Relaxed structures: Ca5Ag

One point defect at a time was put into Ca5Ag: Ca vacancy (12-fold site); Ag vacancy. The perfect cell has 36 atoms. Its lattice was held, and the atoms relaxed.

Ca5Ag (C2/m), relaxed in r2SCAN:
{"group": "C2/m", "cell": {"a": 13.202, "b": 3.854, "c": 9.45, "beta": 112.18}, "sites": [["Ag", "2c", 0, 0, 0.5], ["Ca", "2a", 0, 0, 0], ["Ca", "4i", 0.1264, 0.5, 0.3731], ["Ca", "4i", 0.1737, 0.5, 0.7899]]}

Ca5Ag (C2/m), relaxed in PBEsol:
{"group": "C2/m", "cell": {"a": 12.995, "b": 3.83, "c": 9.082, "beta": 111.58}, "sites": [["Ag", "2c", 0, 0, 0.5], ["Ca", "2a", 0, 0, 0], ["Ca", "4i", 0.1292, 0.5, 0.3707], ["Ca", "4i", 0.1713, 0.5, 0.791]]}

A neutral Ca vacancy (12-fold site) in Ca5Ag (C2/m), 36-atom cell, relaxed in r2SCAN:
{"group": "C2/m", "cell": {"a": 18.523, "b": 11.562, "c": 13.202, "beta": 109.12}, "sites": [["Ag", "4i", 0.2487, 0, 0.2505], ["Ag", "8j", 0.2453, 0.3297, 0.2487], ["Ca", "2d", 0, 0.5, 0.5], ["Ca", "4g", 0, 0.3316, 0], ["Ca", "4h", 0, 0.166, 0.5], ["Ca", "4i", 0.1022, 0.5, 0.2766], ["Ca", "4i", 0.1056, 0, 0.7773], ["Ca", "4i", 0.1861, 0.5, 0.0601], ["Ca", "4i", 0.1878, 0, 0.5627], ["Ca", "8j", 0.1045, 0.1669, 0.2809], ["Ca", "8j", 0.1081, 0.3342, 0.778], ["Ca", "8j", 0.1832, 0.1639, 0.0573], ["Ca", "8j", 0.1868, 0.3338, 0.5591]]}

A neutral Ca vacancy (12-fold site) in Ca5Ag (C2/m), 36-atom cell, relaxed in PBEsol:
{"group": "C2/m", "cell": {"a": 18.032, "b": 11.49, "c": 12.995, "beta": 110.5}, "sites": [["Ag", "4i", 0.2491, 0, 0.2507], ["Ag", "8j", 0.244, 0.3291, 0.2479], ["Ca", "2d", 0, 0.5, 0.5], ["Ca", "4g", 0, 0.3348, 0], ["Ca", "4h", 0, 0.1662, 0.5], ["Ca", "4i", 0.1015, 0.5, 0.2741], ["Ca", "4i", 0.1071, 0, 0.7722], ["Ca", "4i", 0.185, 0.5, 0.0561], ["Ca", "4i", 0.1872, 0, 0.5579], ["Ca", "8j", 0.1023, 0.1659, 0.2758], ["Ca", "8j", 0.1085, 0.3342, 0.7757], ["Ca", "8j", 0.1801, 0.1626, 0.0518], ["Ca", "8j", 0.1859, 0.3334, 0.5553]]}

A neutral Ag vacancy in Ca5Ag (C2/m), 36-atom cell, relaxed in r2SCAN:
{"group": "C2/m", "cell": {"a": 18.523, "b": 11.562, "c": 13.202, "beta": 109.12}, "sites": [["Ag", "2b", 0, 0.5, 0], ["Ag", "4g", 0, 0.1667, 0], ["Ag", "4h", 0, 0.3412, 0.5], ["Ca", "4i", 0.0641, 0.5, 0.6942], ["Ca", "4i", 0.0653, 0, 0.1886], ["Ca", "4i", 0.1427, 0.5, 0.4729], ["Ca", "4i", 0.144, 0, 0.9644], ["Ca", "4i", 0.2492, 0.5, 0.2524], ["Ca", "8j", 0.0591, 0.164, 0.6779], ["Ca", "8j", 0.0634, 0.3318, 0.1909], ["Ca", "8j", 0.1439, 0.3325, 0.9709], ["Ca", "8j", 0.153, 0.1696, 0.4691], ["Ca", "8j", 0.2482, 0.3321, 0.7535]]}

A neutral Ag vacancy in Ca5Ag (C2/m), 36-atom cell, relaxed in PBEsol:
{"group": "C2/m", "cell": {"a": 18.032, "b": 11.49, "c": 12.995, "beta": 110.5}, "sites": [["Ag", "2b", 0, 0.5, 0], ["Ag", "4g", 0, 0.1663, 0], ["Ag", "4h", 0, 0.3402, 0.5], ["Ca", "4i", 0.065, 0.5, 0.6976], ["Ca", "4i", 0.0666, 0, 0.1926], ["Ca", "4i", 0.1438, 0.5, 0.4753], ["Ca", "4i", 0.1445, 0, 0.9681], ["Ca", "4i", 0.2487, 0.5, 0.25], ["Ca", "8j", 0.0604, 0.1641, 0.6827], ["Ca", "8j", 0.0647, 0.3317, 0.1945], ["Ca", "8j", 0.1445, 0.3323, 0.9729], ["Ca", "8j", 0.1532, 0.1696, 0.4727], ["Ca", "8j", 0.2483, 0.3322, 0.7531]]}
